Crystal record: NiGa2S2Se2 (C2)

This crystal was modelled from ZnGa2S2Se2 (C2; itself made from ZnGa2S4 by substitution) by replacing Zn by Ni.

How was it computed?
VASP relaxed the cell in PBEsol, with PBE PAW potentials (S, Ni, Ga_d, Se), a 450 eV cutoff, Gaussian smearing of 0.1 eV. A copy was also relaxed with the machine-learned potential SevenNet-l3i5.

Computing times, on virtual CPUs of a shared server
Method | k-points | One run
PBEsol (VASP) | 8×8×10 | 3.8 min on 8 CPUs
SevenNet-l3i5 | n/a | under 1 s on 1 CPU
One run is the wall time to compute the 7-atom cell from scratch, at fixed geometry with those k-points, plus any analysis of its bands, orbitals and charges, which differs between methods.

The density of states is a broadened average over interpolated bands, and can be 20% or more from the value at the Fermi level itself. The formation energy's elemental references include the S8 molecule. Bulk NiGa2S2Se2 was computed with parallel spins. At its relaxed geometry under PBEsol, one antiparallel start ends within 15 meV per magnetic atom, so the true order is left open.

Where are the atoms?
The crystal is monoclinic (C2). Its primitive cell in JSON:
{"lattice_angstrom": [[3.7697, -5.1883, 0.0463], [3.7697, 5.1883, 0.0463], [-3.7217, 0.0, 3.7108]], "species": ["S", "S", "Ni", "Ga", "Ga", "Se", "Se"], "fractional": [[0.3834, 0.1349, 0.516], [0.8651, 0.6166, 0.484], [0.7346, 0.2654, 0.5], [0.0054, 0.9946, 0.0], [0.2488, 0.7512, 0.5], [0.1392, 0.3765, 0.9716], [0.6235, 0.8608, 0.0284]]}

What does the calculation predict?
Property | PBEsol | SevenNet-l3i5
Formation energy (eV/atom) | −0.452 | −0.495
Spin moment per atom (μB) | 0.27 | n/a
Volume per atom (Å³) | 20.99 | 22.30
Bulk modulus (GPa) | n/a | 38
Density of states at E_F (states/eV per atom) | 0.53 | n/a

It has no band gap in PBEsol.

What is known of its stability?
At 0 K, SevenNet-l3i5 finds no imaginary vibration in a supercell of 56 atoms.